Computed properties of NbTaMo4 (P3m1)

This crystal was modelled from NbWMo4 (P3m1; itself made from Mo by substitution) by replacing W by Ta.

How was it computed?
Structure relaxed by r2SCAN in a DFT program. Relaxed separately: PBEsol.

Computing times, on virtual CPUs of a shared AMD EPYC server
Method | k-points | One run
r2SCAN | 10×10×7 | 73 s on 1 CPU
PBEsol | 10×10×7 | 43 s on 1 CPU
r2SCAN+SOC | 10×10×7 | 2.6 min on 1 CPU
HSE06 | 8×8×6 | 1.7 min on 4 CPUs
HISS | 8×8×6 | 91 s on 4 CPUs
One run is the wall time to compute the 6-atom cell from scratch, at fixed geometry with those k-points, plus any analysis of its bands, orbitals and charges, which differs between methods.

The plasma energy is the unscreened one, from the bands' slopes on the Fermi surface, which was sampled on a fine grid of its own, and not on the k-mesh. It is not the plasmon's energy, which is shifted by transitions between bands. Among metals that have been measured, Drude fits to optical data mostly come within 10% of such values for simple and noble metals. They are up to about 40% lower for transition metals and their compounds, and lower still for strongly correlated ones. The mean over directions is a root mean square. Spin-orbit coupling can matter with Ta: in tests on metals with 5d elements, it lowered the plasma energy by 5% typically and 17% at most. The resistivity is only the part that phonons cause in a perfect, ordered crystal, by the Boltzmann equation with harmonic phonons and no thermal expansion. In tests, half of 74 compounds measured 1.1 to 2 times r2SCAN's value, or 1.2 to 2.1 times PBEsol's, in part from their defects. A quarter measured more, carbides often several times as much, and a few about a third less than was computed. Spin-orbit coupling is left out, and can matter with Ta: in tests with Ta, W, Re, Ir and Pt, leaving it out put the resistivity 4 to 36% low. The mean over directions is the inverse of the mean conductivity, and is near a polycrystal's value.

Where are the atoms?
data_NbTaMo4
_symmetry_space_group_name_H-M 'P3m1'
_symmetry_Int_Tables_number 156
_cell_length_a 4.528
_cell_length_b 4.528
_cell_length_c 5.513
_cell_angle_alpha 90
_cell_angle_beta 90
_cell_angle_gamma 120
loop_
_atom_site_label
_atom_site_fract_x
_atom_site_fract_y
_atom_site_fract_z
Nb1 0.6667 0.3333 0.3285
Mo1 0 0 0.0006
Mo2 0.3333 0.6667 0.1658
Mo3 0.3333 0.6667 0.6701
Mo4 0.6667 0.3333 0.8311
Ta1 0 0 0.5039

What is known of its stability?
At 0 K, r2SCAN finds no imaginary vibration in a supercell of 108 atoms.

What does the calculation predict?
Formation energy (eV/atom): r2SCAN gives −0.094, PBEsol gives −0.093
Volume per atom (Å³): r2SCAN gives 16.31, PBEsol gives 15.98
Resistivity from phonons at 300 K (mean over directions), in μΩ cm: r2SCAN gives 5.11, PBEsol gives 4.79
Drude plasma energy (mean over directions), in eV: r2SCAN gives 7.20, PBEsol gives 7.44

It has no band gap in r2SCAN. It has none in HSE06 or HISS either.